Crystal record: BaInGa2Ge (Imm2)

The starting structure is a calculated one from the Alexandria database (agm005002975).

Structure relaxed by r2SCAN in our DFT code. Relaxed separately: PBEsol (our DFT code).

Computing times, on virtual CPUs of a shared Intel Xeon server
Method | k-points | One run
r2SCAN (our DFT code) | 8×8×8 | 2 min on 1 CPU
PBEsol (our DFT code) | 8×8×8 | 2.1 min on 1 CPU
OFR2 (VASP) | 8×8×8 | not given
r2SCAN+D3(BJ) (VASP) | 8×8×8 | not given
HSEsol (our DFT code) | 7×7×7 | 2.6 min on 4 CPUs
HSE06 (our DFT code) | 7×7×7 | 2.5 min on 4 CPUs
One run is the wall time to compute the 5-atom cell from scratch, at fixed geometry with those k-points, plus any analysis of its bands, orbitals and charges, which differs between methods.

The plasma energy is the unscreened one, from the bands' slopes on the Fermi surface, which was sampled on a fine grid of its own, and not on the k-mesh. It is not the plasmon's energy, which is shifted by transitions between bands. Among metals that have been measured, Drude fits to optical data mostly come within 10% of such values for simple and noble metals. They are up to about 40% lower for transition metals and their compounds, and lower still for strongly correlated ones. The mean over directions is a root mean square. The resistivity is only the part that phonons cause in a perfect, ordered crystal, by the Boltzmann equation with harmonic phonons and no thermal expansion. In tests, half of 74 compounds measured 1.1 to 2 times r2SCAN's value, or 1.2 to 2.1 times PBEsol's, in part from their defects. A quarter measured more, carbides often several times as much, and a few about a third less than was computed. The mean over directions is the inverse of the mean conductivity, and is near a polycrystal's value.

Formation energy (eV/atom): r2SCAN gives −0.430, PBEsol gives −0.403
Volume per atom (Å³): r2SCAN gives 24.69, PBEsol gives 23.95
Resistivity from phonons at 300 K (mean over directions), in μΩ cm: r2SCAN gives 27.5, PBEsol gives 26.0
Drude plasma energy (mean over directions), in eV: r2SCAN gives 4.49, PBEsol gives 4.46

It has no band gap in r2SCAN. It has none in HSEsol or HSE06 either.

At 0 K, r2SCAN finds no imaginary vibration in a supercell of 135 atoms, though the machine-learned potential SevenNet-l3i5 finds almost no stiffness against one strain.

data_BaInGa2Ge
_symmetry_space_group_name_H-M 'Imm2'
_symmetry_Int_Tables_number 44
_cell_length_a 4.715
_cell_length_b 4.942
_cell_length_c 10.596
_cell_angle_alpha 90
_cell_angle_beta 90
_cell_angle_gamma 90
loop_
_atom_site_label
_atom_site_fract_x
_atom_site_fract_y
_atom_site_fract_z
Ga1 0 0 0.6346
Ga2 0 0.5 0.2611
Ge1 0 0 0.3921
In1 0.5 0 0.2529
Ba1 0 0 0.0017